Computed properties of ZrTaGe2 (Pmmm)

ZrTaGe2 was derived from ZrTiSi2 (Pmm2; itself made from TiSi by substitution) by replacing Ti by Ta, then replacing Si by Ge.

How was it computed?
The geometry is from PBE (VASP, 520 eV cutoff) under symmetry constraints. Values from the machine-learned potential PET-MAD-S 1.6 follow a separate relaxation.

Computing times, on virtual CPUs of a shared server
Method | k-points | One run
PBE (VASP) | 10×10×8 | not given
MS2 (GPAW) | 10×10×8 | 3.5 min on 4 CPUs
PET-MAD-S 1.6 | n/a | under 1 s on 1 CPU
One run is the wall time to compute the 4-atom cell from scratch, at fixed geometry with those k-points, plus any analysis of its bands, orbitals and charges, which differs between methods.

A machine-learned potential finds that this structure, once disturbed, distorts and gains at least 18 meV per atom. The density of states is a broadened average over interpolated bands, and can be 20% or more from the value at the Fermi level itself. PBE: This metal's phonons change too much with the k-mesh or smearing to give. A review of the runs doubts the density of states, as the average over energy may be far from the value at the Fermi level itself, and can even change the other way.

Where are the atoms?
data_ZrTaGe2
_symmetry_space_group_name_H-M 'Pmmm'
_symmetry_Int_Tables_number 47
_cell_length_a 3.801
_cell_length_b 3.876
_cell_length_c 4.926
_cell_angle_alpha 90
_cell_angle_beta 90
_cell_angle_gamma 90
loop_
_atom_site_label
_atom_site_fract_x
_atom_site_fract_y
_atom_site_fract_z
Ge1 0 0.5 0.5
Ge2 0.5 0.5 0
Ta1 0.5 0 0.5
Zr1 0 0 0

What does the calculation predict?
Property | Method and value
Formation energy (eV/atom) | PBE gives −0.306, PET-MAD-S 1.6 gives −0.296
Volume per atom (Å³) | PBE gives 18.14, PET-MAD-S 1.6 gives 17.86
Bulk modulus (GPa) | PET-MAD-S 1.6 gives 130
Density of states at E_F (states/eV per atom) | PBE gives 0.52

It has no band gap in PBE, and the states at the Fermi level are mainly Ta d and Zr d.

What is known of its stability?
At 0 K, local-orbital PBE in the program CP2K finds no imaginary vibration at the zone centre, though PET-MAD-S 1.6 finds it unstable, with imaginary vibration at the zone centre (down to 78i cm⁻¹).